Monoclinic In2B3As2Sb3 from first principles

In2B3As2Sb3 was modelled from In2Al3As2Sb3 (Cm; itself made from AlSb by substitution) by replacing Al by B.

Structure relaxed by PBEsol in the program VASP. Relaxed separately: the machine-learned potential PET-OMat-S.

Computing times, on virtual CPUs of a shared server
Method | k-points | One run
PBEsol (VASP) | 8×8×8 | 3.9 min on 4 CPUs
r2SCAN (VASP) | 8×8×8 | 4.4 min on 8 CPUs
PET-OMat-S | n/a | under 1 s on 1 CPU
One run is the wall time to compute the 10-atom cell from scratch, at fixed geometry with those k-points, plus any analysis of its bands, orbitals and charges, which differs between methods.

An atom moved by 1.5 Å as the cell relaxed, so its bonds may not be those that it was built with. The cell's proportions changed by 47% as it relaxed. A machine-learned potential finds that this structure, once disturbed, distorts and gains at least 17 meV per atom. The density of states is a broadened average over interpolated bands, and can be 20% or more from the value at the Fermi level itself.

Property | Method and value
Formation energy (eV/atom) | PBEsol gives 0.221, PET-OMat-S gives 0.227
Volume per atom (Å³) | PBEsol gives 20.34, PET-OMat-S gives 21.25
Bulk modulus (GPa) | PET-OMat-S gives 52
Density of states at E_F (states/eV per atom) | PBEsol gives 0.36

It has no band gap in PBEsol.

At 0 K, PET-OMat-S finds it unstable, with imaginary vibration in a supercell of 80 atoms (down to 57i cm⁻¹). In PBEsol it is unstable against its elements.

The crystal is monoclinic (Cm). Its primitive cell in extended XYZ format, in Å:
10
Lattice="0 -3.3969 0 -5.9417 1.6984 0.874 -0.4959 1.6984 -10.0046" pbc="T T T"
B -0.733 -1.698 -9.368
B -3.793 1.698 -7.615
B -1.07 0 -6.534
As -4.603 0 -8.472
As -1.703 -1.698 -7.547
In -5.445 0 -2.54
In -3.484 -1.698 -1.137
Sb -0.739 -1.698 -0.722
Sb -4.693 1.698 -5.491
Sb -1.84 0 -4.386